Na6Mn2O7 (Pc)

The starting structure is that of K6Ti2O7 (Pc), with Ti replaced by Mn, and K replaced by Na.

VASP relaxed the atoms and the lattice in PBE+U, with PBE PAW potentials (O, Na_pv, Mn_pv), a 520 eV cutoff, Gaussian smearing of 0.05 eV, U = 3.9 eV on Mn d and 5×3×3 k-points along the computed cell's own vectors. r2SCAN was run once at that geometry, with no U, from the same starting spins. The spins are collinear and spin–orbit coupling is left out, so no moment has an orbital part. An atom's moment is the part within a sphere round it, so the atoms' moments needn't add up to the cell's. In a test, such moments on V to Ni lay typically 0.2 to 0.4 μB from measured ordered moments. In a test, a search of spin orders like the one below ended with antiparallel spins for three in four known antiferromagnets, and with parallel ones for seven in eight ferromagnets.

Computing times, on virtual CPUs of a shared server
Method | k-points | Work | Runs | Total CPU time
PBE+U (VASP) | 5×3×3 | 1 cell of 30 atoms, relaxed | 24 | 15 h
r2SCAN (VASP) | 5×3×3 | 1 cell of 30 atoms, fixed geometry | 1 | 1.9 h
A total includes any relaxation, mostly from another method's geometry, and further runs for band edges, spin states, other properties or references, whose cells and meshes can differ.

The PBE+U formation energy is against the pure elements, each relaxed by the same method but with no U on Mn. It includes the fitted corrections of Wang et al. (2021) that the Materials Project uses: −0.687 eV for each O and −1.668 eV for each Mn. In a test on known compounds, such values lay typically 0.05 eV per atom from measured enthalpies, and over 0.18 in one case of ten. It doesn't show whether the crystal is stable against other compounds.

The crystal is monoclinic (Pc). Its 30-atom cell in fractional coordinates:
a, b, c = 5.905, 8.606, 10.05 Å; α, β, γ = 90°, 121.32°, 90°
O 0.3471 0.8457 0.519
O 0.8323 0.5334 0.8077
O 0.5277 0.3853 0.5204
O 0.3471 0.1543 0.019
O 0.0894 0.1588 0.1955
O 0.8323 0.4666 0.3077
O 0.8153 0.9241 0.9398
O 0.7311 0.2203 0.8147
O 0.7311 0.7797 0.3147
O 0.3012 0.4382 0.6954
O 0.3012 0.5618 0.1954
O 0.5277 0.6147 0.0204
O 0.0894 0.8412 0.6955
O 0.8153 0.0759 0.4398
Na 0.4006 0.0595 0.8223
Na 0.4006 0.9405 0.3223
Na 0.0962 0.2527 0.4179
Na 0.2418 0.6051 0.4048
Na 0.2418 0.3949 0.9048
Na 0.894 0.4264 0.0805
Na 0.894 0.5736 0.5805
Na 0.0962 0.7473 0.9179
Na 0.5105 0.7232 0.7962
Na 0.7321 0.9994 0.6569
Na 0.7321 0.0006 0.1569
Na 0.5105 0.2768 0.2962
Mn 0.0318 0.0982 0.0041
Mn 0.5941 0.6072 0.2076
Mn 0.0318 0.9018 0.5041
Mn 0.5941 0.3928 0.7076

Spin moments in μB, in the same order of atoms:
PBE+U: 0.01 −0.01 −0.02 0.01 −0.03 −0.01 −0.01 −0.05 −0.05 −0.02 −0.02 −0.02 −0.03 −0.01 0.00 0.00 0.00 0.00 0.00 0.00 0.00 0.00 0.00 0.00 0.00 0.00 3.64 2.21 3.64 2.21
r2SCAN: 0.06 0.04 0.04 0.06 0.02 0.04 0.06 0.00 0.00 0.04 0.04 0.04 0.02 0.06 0.00 0.00 0.00 0.00 0.00 0.00 0.00 0.00 0.00 0.00 0.00 0.00 3.40 2.00 3.40 2.00

Net spin moment of the 30-atom cell: PBE+U gives 12.00 μB, r2SCAN gives 12.00 μB
Formation energy: PBE+U gives −1.753 eV/atom
Volume: PBE+U gives 14.54 Å³ per atom

In PBE+U the state given has parallel spins, and a gap at the computed k-points. Its spins started with sizes of 5 μB on Mn. The crystal was first relaxed from a start with parallel spins, and two other patterns of signs were then tried at that geometry. The first state is the one given. The nearest other had antiparallel spins that cancel, and lay 2 meV per atom of Mn above it. So small a difference leaves the true order open. The relaxation kept the symmetry of the atoms and their starting spins. Any distortions of under 0.02 Å were then averaged out.